Relaxed structures: GaN

In GaN, a fraction x of the N atoms was replaced by As. Every composition used one cell of 8 atoms with 4 of these sites, and the atoms and the lattice relaxed.

GaN (F-43m), relaxed in RPBE (VASP):
{"group": "F-43m", "cell": {"a": 4.583}, "sites": [["Ga", "4a", 0, 0, 0], ["N", "4d", 0.25, 0.25, 0.75]]}

Ga4AsN3 (P-43m), relaxed in RPBE (VASP):
{"group": "P-43m", "cell": {"a": 4.904}, "sites": [["As", "1b", 0.5, 0.5, 0.5], ["Ga", "4e", 0.2273, 0.2273, 0.7727], ["N", "3d", 0, 0, 0.5]]}

Ga2AsN (P-4m2), relaxed in RPBE (VASP):
{"group": "P-4m2", "cell": {"a": 3.677, "c": 5.21}, "sites": [["As", "1b", 0.5, 0.5, 0], ["Ga", "2g", 0, 0.5, 0.3012], ["N", "1d", 0, 0, 0.5]]}

Ga4As3N (P-43m), relaxed in RPBE (VASP):
{"group": "P-43m", "cell": {"a": 5.505}, "sites": [["As", "3d", 0, 0, 0.5], ["Ga", "4e", 0.2772, 0.2772, 0.7228], ["N", "1b", 0.5, 0.5, 0.5]]}

GaAs (F-43m), relaxed in RPBE (VASP):
{"group": "F-43m", "cell": {"a": 5.809}, "sites": [["As", "4d", 0.25, 0.25, 0.75], ["Ga", "4a", 0, 0, 0]]}
